Relaxed structures: Cd4HgS5

Films of Cd4HgS5 were cut with (010) or (100) faces. Each has the bulk's composition, and bare surfaces. Indices refer to the conventional cell of the ordered crystal (Imm2). On the cubic axes of the simpler crystal in which Cd and Hg aren't told apart, (010) is of the type {110} and (100) is of the type {110}. The in-plane lattice was held at the bulk's, and all atoms relaxed.

Cd4HgS5 (Imm2), relaxed in HSE06 (VASP):
{"group": "Imm2", "cell": {"a": 4.171, "b": 20.853, "c": 5.898}, "sites": [["Cd", "4d", 0, 0.2002, 0.0009], ["Cd", "4d", 0, 0.3998, 0.9999], ["Hg", "2a", 0, 0, 0.9988], ["S", "2b", 0, 0.5, 0.7523], ["S", "4d", 0, 0.1007, 0.7488], ["S", "4d", 0, 0.2999, 0.7498]]}

Cd4HgS5 (Imm2), relaxed in r2SCAN (VASP):
{"group": "Imm2", "cell": {"a": 4.171, "b": 20.838, "c": 5.889}, "sites": [["Cd", "4d", 0, 0.2003, 0.9989], ["Cd", "4d", 0, 0.3997, 0.0001], ["Hg", "2a", 0, 0, 0.0016], ["S", "2b", 0, 0.5, 0.2462], ["S", "4d", 0, 0.101, 0.2517], ["S", "4d", 0, 0.2999, 0.2504]]}

Cd4HgS5 (Imm2), relaxed in WC (SIESTA):
{"group": "Imm2", "cell": {"a": 4.146, "b": 20.698, "c": 5.847}, "sites": [["Cd", "4d", 0, 0.2005, 0.0002], ["Cd", "4d", 0, 0.3994, 0.0004], ["Hg", "2a", 0, 0, 0.9999], ["S", "2b", 0, 0.5, 0.755], ["S", "4d", 0, 0.1011, 0.7483], ["S", "4d", 0, 0.3, 0.7486]]}

The (010) surface of Cd4HgS5 (Imm2), 10.3 Å film, relaxed in HSE06 (VASP):
10
Lattice="5.8983 0 0 0 4.1713 0 0 0 21.2752" pbc="T T F"
S 1.481 0 6.34
Cd 2.664 2.086 6.896
Cd 0.109 0 8.463
S 4.534 2.086 8.555
S 1.518 0 10.638
Hg 3.024 2.086 10.638
S 4.534 2.086 12.72
Cd 0.109 0 12.812
Cd 2.664 2.086 14.379
S 1.481 0 14.935

The (010) surface of Cd4HgS5 (Imm2), 10.3 Å film, relaxed in PBEsol (Quantum ESPRESSO):
10
Lattice="5.8391 0 0 0 4.1361 0 0 0 21.2752" pbc="T T F"
S 1.459 0 6.36
Cd 2.618 2.068 6.976
Cd 0.12 0 8.48
S 4.505 2.068 8.579
S 1.498 0 10.638
Hg 2.995 2.068 10.638
S 4.505 2.068 12.696
Cd 0.12 0 12.796
Cd 2.618 2.068 14.299
S 1.459 0 14.915

The (010) surface of Cd4HgS5 (Imm2), 10.3 Å film, relaxed in r2SCAN (VASP):
10
Lattice="5.8893 0 0 0 4.1711 0 0 0 21.2752" pbc="T T F"
S 1.474 0 6.327
Cd 2.646 2.086 6.921
Cd 0.118 0 8.458
S 4.538 2.086 8.552
S 1.508 0 10.638
Hg 3.025 2.086 10.638
S 4.538 2.086 12.723
Cd 0.118 0 12.817
Cd 2.646 2.086 14.354
S 1.474 0 14.948

The (010) surface of Cd4HgS5 (Imm2), 10.3 Å film, relaxed in WC (SIESTA):
10
Lattice="5.8468 0 0 0 4.1463 0 0 0 21.2752" pbc="T T F"
S 1.45 0 6.339
Cd 2.614 2.073 6.992
Cd 0.126 0 8.469
S 4.523 2.073 8.582
S 1.499 0 10.638
Hg 3.001 2.073 10.638
S 4.523 2.073 12.694
Cd 0.126 0 12.806
Cd 2.614 2.073 14.283
S 1.45 0 14.937

The (100) surface of Cd4HgS5 (Imm2), 8.3 Å film, relaxed in HSE06 (VASP):
40
Lattice="5.8983 0 0 0 20.8541 0 0 0 19.2039" pbc="T T F"
S 4.325 0 6.276
S 4.378 4.173 6.331
S 4.367 8.335 6.311
S 4.367 12.519 6.311
S 4.378 16.681 6.331
Cd 3.202 2.1 6.966
Cd 3.203 6.255 6.96
Hg 3.227 10.427 6.985
Cd 3.203 14.599 6.96
Cd 3.202 18.754 6.966
Hg 5.816 0 8.279
Cd 5.801 4.168 8.404
Cd 5.813 8.358 8.37
Cd 5.813 12.496 8.37
Cd 5.801 16.686 8.404
S 1.361 6.258 8.642
S 1.361 14.596 8.642
S 1.372 2.088 8.659
S 1.366 10.427 8.662
S 1.372 18.767 8.659
S 4.316 0 10.542
S 4.321 8.34 10.545
S 4.321 12.515 10.545
S 4.31 4.169 10.562
S 4.31 16.685 10.562
Cd 2.864 2.069 10.834
Cd 2.852 6.259 10.8
Cd 2.852 14.595 10.8
Cd 2.864 18.785 10.834
Hg 2.867 10.427 10.925
Hg 0.278 0 12.219
Cd 0.254 4.172 12.244
Cd 0.253 8.327 12.238
Cd 0.253 12.528 12.238
Cd 0.254 16.682 12.244
S 1.418 2.092 12.893
S 1.429 6.254 12.873
S 1.376 10.427 12.928
S 1.429 14.6 12.873
S 1.418 18.762 12.893

The (100) surface of Cd4HgS5 (Imm2), 8.3 Å film, relaxed in PBEsol (Quantum ESPRESSO):
40
Lattice="5.8391 0 0 0 20.6592 0 0 0 19.2039" pbc="T T F"
S 4.274 0 6.271
S 4.342 4.13 6.338
S 4.328 8.254 6.32
S 4.328 12.405 6.32
S 4.342 16.529 6.338
Cd 3.188 2.08 7.034
Cd 3.195 6.192 7.032
Hg 3.207 10.33 7.049
Cd 3.195 14.467 7.032
Cd 3.188 18.579 7.034
Hg 5.738 0 8.278
Cd 5.737 4.13 8.407
Cd 5.742 8.279 8.377
Cd 5.742 12.38 8.377
Cd 5.737 16.529 8.407
S 1.347 2.068 8.683
S 1.338 6.202 8.667
S 1.339 10.33 8.691
S 1.338 14.458 8.667
S 1.347 18.592 8.683
S 4.259 0 10.513
S 4.257 4.128 10.537
S 4.266 8.262 10.521
S 4.266 12.397 10.521
S 4.257 16.531 10.537
Cd 2.823 2.05 10.827
Cd 2.817 6.199 10.797
Cd 2.817 14.46 10.797
Cd 2.823 18.609 10.827
Hg 2.819 10.33 10.926
Hg 0.287 0 12.155
Cd 0.275 4.137 12.172
Cd 0.268 8.25 12.169
Cd 0.268 12.409 12.169
Cd 0.275 16.522 12.172
S 1.408 2.076 12.884
S 1.422 6.199 12.866
S 1.355 10.33 12.933
S 1.422 14.46 12.866
S 1.408 18.584 12.884

The (100) surface of Cd4HgS5 (Imm2), 8.3 Å film, relaxed in r2SCAN (VASP):
40
Lattice="5.8893 0 0 0 20.8374 0 0 0 19.2039" pbc="T T F"
S 4.3 0 6.247
S 4.376 4.166 6.324
S 4.361 8.328 6.293
S 4.361 12.509 6.293
S 4.376 16.671 6.324
Cd 3.209 2.1 7.006
Cd 3.217 6.25 6.993
Hg 3.227 10.419 7.026
Cd 3.217 14.588 6.993
Cd 3.209 18.737 7.006
Hg 5.804 0 8.238
Cd 5.788 4.166 8.401
Cd 5.799 8.354 8.353
Cd 5.799 12.484 8.353
Cd 5.788 16.672 8.401
S 1.364 2.087 8.68
S 1.353 6.255 8.652
S 1.351 10.419 8.688
S 1.353 14.582 8.652
S 1.364 18.75 8.68
S 4.296 0 10.516
S 4.308 8.332 10.524
S 4.308 12.506 10.524
S 4.297 4.163 10.552
S 4.297 16.674 10.552
Cd 2.844 6.253 10.803
Cd 2.844 14.584 10.803
Cd 2.854 2.065 10.851
Cd 2.854 18.773 10.851
Hg 2.86 10.419 10.966
Hg 0.282 0 12.178
Cd 0.273 4.169 12.211
Cd 0.264 8.318 12.197
Cd 0.264 12.519 12.197
Cd 0.273 16.669 12.211
S 1.417 2.091 12.911
S 1.431 6.252 12.88
S 1.431 14.585 12.88
S 1.417 18.747 12.911
S 1.355 10.419 12.957

The (100) surface of Cd4HgS5 (Imm2), 8.3 Å film, relaxed in WC (SIESTA):
40
Lattice="5.8468 0 0 0 20.6983 0 0 0 19.2039" pbc="T T F"
S 4.279 0 6.237
S 4.358 4.129 6.317
S 4.33 8.256 6.294
S 4.33 12.442 6.294
S 4.358 16.57 6.317
Cd 3.202 2.078 7.068
Cd 3.208 6.187 7.064
Hg 3.226 10.349 7.079
Cd 3.208 14.511 7.064
Cd 3.202 18.621 7.068
Hg 5.72 0 8.281
Cd 5.753 4.138 8.39
Cd 5.743 8.288 8.353
Cd 5.743 12.41 8.353
Cd 5.753 16.56 8.39
S 1.34 2.066 8.708
S 1.333 6.216 8.694
S 1.322 10.349 8.706
S 1.333 14.483 8.694
S 1.34 18.632 8.708
S 4.246 0 10.498
S 4.257 4.134 10.51
S 4.264 8.283 10.496
S 4.264 12.415 10.496
S 4.257 16.565 10.51
Cd 2.83 6.211 10.814
Cd 2.83 14.487 10.814
Cd 2.819 2.061 10.851
Hg 2.797 10.349 10.923
Cd 2.819 18.638 10.851
Hg 0.303 0 12.125
Cd 0.285 4.162 12.14
Cd 0.279 8.271 12.136
Cd 0.279 12.427 12.136
Cd 0.285 16.536 12.14
S 1.407 2.093 12.91
S 1.435 6.221 12.887
S 1.435 14.478 12.887
S 1.407 18.605 12.91
S 1.356 10.349 12.967
